Computed properties of IrAlCu2 (P4mm)

IrAlCu2 was built from IrNiCu2 (P4mm) by replacing Ni by Al.

How was it computed?
r2SCAN: meta-GGA DFT (our DFT code), gave the structure
HSE06: hybrid DFT (our DFT code), relaxed for itself

Computing times, on virtual CPUs of a shared AMD EPYC server
Method | k-points | One run
r2SCAN (our DFT code) | 14×14×5 | 43 s on 1 CPU
revTPSS (VASP) | 14×14×5 | not given
HSE06 (our DFT code) | 11×11×4 | 72 s on 2 CPUs
One run is the wall time to compute the 4-atom cell from scratch, at fixed geometry with those k-points, plus any analysis of its bands, orbitals and charges, which differs between methods.

The cell's proportions changed by 46% as it relaxed. The plasma energy is the unscreened one, from the bands' slopes on the Fermi surface, which was sampled on a fine grid of its own, and not on the k-mesh. It is not the plasmon's energy, which is shifted by transitions between bands. Among metals that have been measured, Drude fits to optical data mostly come within 10% of such values for simple and noble metals. They are up to about 40% lower for transition metals and their compounds, and lower still for strongly correlated ones. The mean over directions is a root mean square, and can be far from the value in any one direction: here the values in the basal plane and along c differ by a factor of up to 1.6. Spin-orbit coupling can matter with Ir: in tests on metals with 5d elements, it lowered the plasma energy by 5% typically and 17% at most. The resistivity is only the part that phonons cause in a perfect, ordered crystal, by the Boltzmann equation with harmonic phonons and no thermal expansion. In tests, half of 74 compounds measured 1.1 to 2 times r2SCAN's value, or 1.2 to 2.1 times PBEsol's, in part from their defects. A quarter measured more, carbides often several times as much, and a few about a third less than was computed. Spin-orbit coupling is left out, and can matter with Ir: in tests with Ta, W, Re, Ir and Pt, leaving it out put the resistivity 4 to 36% low. The mean over directions is the inverse of the mean conductivity, and is near a polycrystal's value. HSE06 tends to make a metal's bands too wide and its moments too large, so a GGA is often nearer to measurement.

Where are the atoms?
The crystal is tetragonal, P4mm (No. 99), with a = 3.014 Å, c = 5.562 Å. Its sites are Al 1a (0, 0, 0.006); Cu 1a (0, 0, 0.527), 1b (1/2, 1/2, 0.746); Ir 1b (1/2, 1/2, 0.246).

What does the calculation predict?
Property | Method and value
Formation energy (eV/atom) | r2SCAN gives −0.344, HSE06 gives −0.382
Volume per atom (Å³) | r2SCAN gives 12.63, HSE06 gives 12.80
Resistivity from phonons at 300 K (mean over directions), in μΩ cm | r2SCAN gives 8.4
Drude plasma energy (mean over directions), in eV | r2SCAN gives 5.29

It has no band gap in r2SCAN. It has none in HSE06 either.

What is known of its stability?
At 0 K, r2SCAN finds no imaginary vibration in a supercell of 128 atoms.